Relaxed structures: CoAgAl2

In CoAgAl2, one Al atom in 16 was replaced by Zn, Sn or Pb. All runs used one cell of 32 atoms, in which the atoms and the lattice relaxed.

CoAgAl2 (P4/mmm), spin-polarized, relaxed in r2SCAN:
{"group": "P4/mmm", "cell": {"a": 2.875, "c": 6.673}, "sites": [["Ag", "1b", 0, 0, 0.5], ["Al", "2h", 0.5, 0.5, 0.206], ["Co", "1a", 0, 0, 0]]}

Zn substituting for Al in CoAgAl2 (P4/mmm), 1 in 16, spin-polarized, relaxed in r2SCAN:
{"group": "I4mm", "cell": {"a": 8.136, "c": 13.307}, "sites": [["Ag", "8d", 0, 0.2497, 0.7502], ["Ag", "8d", 0, 0.2502, 0.2498], ["Al", "2a", 0, 0, 0.3966], ["Al", "2a", 0, 0, 0.6033], ["Al", "2a", 0, 0, 0.8998], ["Al", "4b", 0, 0.5, 0.103], ["Al", "4b", 0, 0.5, 0.3969], ["Al", "8c", 0.2486, 0.2486, 0.1027], ["Al", "8c", 0.2496, 0.2496, 0.3969], ["Co", "8d", 0, 0.2496, 0.5004], ["Co", "8d", 0, 0.2526, 0.9985], ["Zn", "2a", 0, 0, 0.1066]]}

Zn substituting for Al in CoAgAl2 (P4/mmm), 1 in 16, spin-polarized, relaxed in PBEsol:
{"group": "I4mm", "cell": {"a": 8.05, "c": 13.429}, "sites": [["Ag", "8d", 0, 0.2499, 0.75], ["Ag", "8d", 0, 0.25, 0.25], ["Al", "2a", 0, 0, 0.3961], ["Al", "2a", 0, 0, 0.6044], ["Al", "2a", 0, 0, 0.8984], ["Al", "4b", 0, 0.5, 0.1037], ["Al", "4b", 0, 0.5, 0.3961], ["Al", "8c", 0.2479, 0.2479, 0.1035], ["Al", "8c", 0.2495, 0.2495, 0.3961], ["Co", "8d", 0, 0.2494, 0.5007], ["Co", "8d", 0, 0.2523, 0.9983], ["Zn", "2a", 0, 0, 0.1074]]}

Sn substituting for Al in CoAgAl2 (P4/mmm), 1 in 16, spin-polarized, relaxed in r2SCAN:
{"group": "I4mm", "cell": {"a": 8.169, "c": 13.491}, "sites": [["Ag", "8d", 0, 0.2482, 0.7472], ["Ag", "8d", 0, 0.258, 0.2585], ["Al", "2a", 0, 0, 0.398], ["Al", "2a", 0, 0, 0.6001], ["Al", "2a", 0, 0, 0.8942], ["Al", "4b", 0, 0.5, 0.102], ["Al", "4b", 0, 0.5, 0.3977], ["Al", "8c", 0.2456, 0.2456, 0.6009], ["Al", "8c", 0.2479, 0.2479, 0.8967], ["Co", "8d", 0, 0.2502, 0.4972], ["Co", "8d", 0, 0.2516, 0.9981], ["Sn", "2a", 0, 0, 0.1138]]}

Sn substituting for Al in CoAgAl2 (P4/mmm), 1 in 16, spin-polarized, relaxed in PBEsol:
{"group": "I4mm", "cell": {"a": 8.105, "c": 13.527}, "sites": [["Ag", "8d", 0, 0.248, 0.7475], ["Ag", "8d", 0, 0.2576, 0.2579], ["Al", "2a", 0, 0, 0.3972], ["Al", "2a", 0, 0, 0.6009], ["Al", "2a", 0, 0, 0.8939], ["Al", "4b", 0, 0.5, 0.1032], ["Al", "4b", 0, 0.5, 0.3965], ["Al", "8c", 0.2456, 0.2456, 0.6016], ["Al", "8c", 0.2481, 0.2481, 0.896], ["Co", "8d", 0, 0.2503, 0.4975], ["Co", "8d", 0, 0.252, 0.9982], ["Sn", "2a", 0, 0, 0.114]]}

Pb substituting for Al in CoAgAl2 (P4/mmm), 1 in 16, spin-polarized, relaxed in r2SCAN:
{"group": "I4mm", "cell": {"a": 8.183, "c": 13.598}, "sites": [["Ag", "8d", 0, 0.2465, 0.7459], ["Ag", "8d", 0, 0.2637, 0.2626], ["Al", "2a", 0, 0, 0.3974], ["Al", "2a", 0, 0, 0.5981], ["Al", "2a", 0, 0, 0.8947], ["Al", "4b", 0, 0.5, 0.1015], ["Al", "4b", 0, 0.5, 0.399], ["Al", "8c", 0.2437, 0.2437, 0.5992], ["Al", "8c", 0.2468, 0.2468, 0.8967], ["Co", "8d", 0, 0.2497, 0.4958], ["Co", "8d", 0, 0.2531, 0.9972], ["Pb", "2a", 0, 0, 0.1195]]}

Pb substituting for Al in CoAgAl2 (P4/mmm), 1 in 16, spin-polarized, relaxed in PBEsol:
{"group": "I4mm", "cell": {"a": 8.114, "c": 13.642}, "sites": [["Ag", "8d", 0, 0.2465, 0.7462], ["Ag", "8d", 0, 0.2629, 0.2619], ["Al", "2a", 0, 0, 0.3965], ["Al", "2a", 0, 0, 0.599], ["Al", "2a", 0, 0, 0.8942], ["Al", "4b", 0, 0.5, 0.1024], ["Al", "4b", 0, 0.5, 0.398], ["Al", "8c", 0.2439, 0.2439, 0.6002], ["Al", "8c", 0.2472, 0.2472, 0.8959], ["Co", "8d", 0, 0.2497, 0.4962], ["Co", "8d", 0, 0.2536, 0.9972], ["Pb", "2a", 0, 0, 0.1193]]}
